Relaxed structures: Ba2CdS3

In Ba2CdS3, every S atom was replaced by O, Se or Te. Each began in the structure of Ba2CdS3, and the atoms and the lattice relaxed within its symmetry.

Ba2CdS3 (Pnma), relaxed in BLYP (SIESTA):
{"group": "Pnma", "cell": {"a": 9.21, "b": 4.464, "c": 17.733}, "sites": [["Ba", "4c", 0.0818, 0.75, 0.2169], ["Ba", "4c", 0.2336, 0.75, 0.9586], ["Cd", "4c", 0.1202, 0.75, 0.6309], ["S", "4c", 0.0188, 0.75, 0.4036], ["S", "4c", 0.1222, 0.25, 0.0724], ["S", "4c", 0.1795, 0.75, 0.7752]]}

Ba2CdO3 (Pnma), relaxed in PBEsol (VASP):
{"group": "Pnma", "cell": {"a": 8.056, "b": 3.704, "c": 14.206}, "sites": [["Ba", "4c", 0.1172, 0.75, 0.2207], ["Ba", "4c", 0.1854, 0.75, 0.9402], ["Cd", "4c", 0.0893, 0.75, 0.5989], ["O", "4c", 0.0702, 0.75, 0.4129], ["O", "4c", 0.1378, 0.75, 0.7586], ["O", "4c", 0.1385, 0.25, 0.0704]]}

Ba2CdO3 (Pnma), relaxed in BLYP (SIESTA):
{"group": "Pnma", "cell": {"a": 8.296, "b": 3.825, "c": 14.723}, "sites": [["Ba", "4c", 0.1187, 0.75, 0.2222], ["Ba", "4c", 0.1846, 0.75, 0.9411], ["Cd", "4c", 0.0892, 0.75, 0.6], ["O", "4c", 0.0697, 0.75, 0.4111], ["O", "4c", 0.137, 0.75, 0.7587], ["O", "4c", 0.1411, 0.25, 0.0696]]}

Ba2CdSe3 (Pnma), held on the lattice of Ba2CdS3, relaxed in r2SCAN (VASP):
{"group": "Pnma", "cell": {"a": 8.985, "b": 4.367, "c": 17.378}, "sites": [["Ba", "4c", 0.0683, 0.75, 0.2126], ["Ba", "4c", 0.242, 0.75, 0.9602], ["Cd", "4c", 0.1267, 0.75, 0.6337], ["Se", "4c", 0.0155, 0.75, 0.4048], ["Se", "4c", 0.1097, 0.25, 0.0716], ["Se", "4c", 0.1988, 0.75, 0.7792]]}

Ba2CdSe3 (Pnma), held on the lattice of Ba2CdS3, relaxed in PBEsol (VASP):
{"group": "Pnma", "cell": {"a": 8.843, "b": 4.306, "c": 17.081}, "sites": [["Ba", "4c", 0.0659, 0.75, 0.2125], ["Ba", "4c", 0.2435, 0.75, 0.9614], ["Cd", "4c", 0.1276, 0.75, 0.6342], ["Se", "4c", 0.0172, 0.75, 0.4054], ["Se", "4c", 0.1062, 0.25, 0.0715], ["Se", "4c", 0.2026, 0.75, 0.7806]]}
